Relaxed structures: TiVGe2Si2

Films of TiVGe2Si2 with (100) faces were cut to different thicknesses. Each has the bulk's composition, and bare surfaces. Indices refer to the conventional cell of the ordered crystal (C2). The in-plane lattice was held at the bulk's, and all atoms relaxed.

The (100) surface of TiVGe2Si2 (C2), 4.2 Å film, relaxed in PBEsol (GPAW):
12
Lattice="8.2539 0 0 0 4.8879 0 0 0 15.0826" pbc="T T F"
Si 5.816 1.539 6.278
Si 4.587 4.196 6.277
Ge 2.535 1.094 6.415
Ge 7.717 3.528 6.468
Ti 2.037 3.54 6.783
V 0.007 1.061 7.067
V 4.134 2.426 8.016
Ti 6.164 4.835 8.3
Ge 3.59 4.846 8.614
Ge 6.662 2.393 8.668
Si 1.689 1.948 8.804
Si 0.46 4.179 8.805

The (100) surface of TiVGe2Si2 (C2), 6.2 Å film, relaxed in PBEsol (GPAW):
18
Lattice="8.2539 0 0 0 4.8879 0 0 0 17.1653" pbc="T T F"
Ge 2.671 1.209 6.335
Ge 7.638 3.651 6.323
Si 5.654 1.36 6.545
Ti 2 3.62 6.505
Si 4.665 3.703 6.518
V 0.013 1.165 6.667
Si 1.401 2.325 8.583
V 4.185 2.325 8.583
Ge 6.958 2.325 8.583
Si 0.705 4.768 8.583
Ge 3.394 4.768 8.583
Ti 6.171 4.768 8.583
V 0.013 3.484 10.498
Si 4.665 0.946 10.647
Si 5.654 3.289 10.62
Ti 2 1.029 10.661
Ge 7.638 0.998 10.842
Ge 2.671 3.44 10.83

The (100) surface of TiVGe2Si2 (C2), 8.3 Å film, relaxed in PBEsol (GPAW):
24
Lattice="8.2539 0 0 0 4.8879 0 0 0 19.2479" pbc="T T F"
Ge 2.599 1.172 6.328
Ge 7.672 3.586 6.371
Si 4.659 3.693 6.404
Si 5.667 1.411 6.459
Ti 2.004 3.58 6.564
V 8.249 1.11 6.753
Ti 6.184 4.771 8.448
V 4.163 2.316 8.501
Ge 3.435 4.801 8.485
Si 1.374 2.214 8.609
Ge 6.921 2.346 8.597
Si 0.724 4.647 8.644
Si 4.851 1.164 10.604
Si 5.501 3.597 10.639
V 0.036 3.495 10.747
Ge 2.794 3.466 10.651
Ti 2.057 1.04 10.8
Ge 7.562 1.01 10.763
V 4.122 4.702 12.495
Ti 6.131 2.231 12.684
Si 0.532 2.119 12.844
Si 1.54 4.401 12.789
Ge 3.545 2.225 12.877
Ge 6.726 4.64 12.919
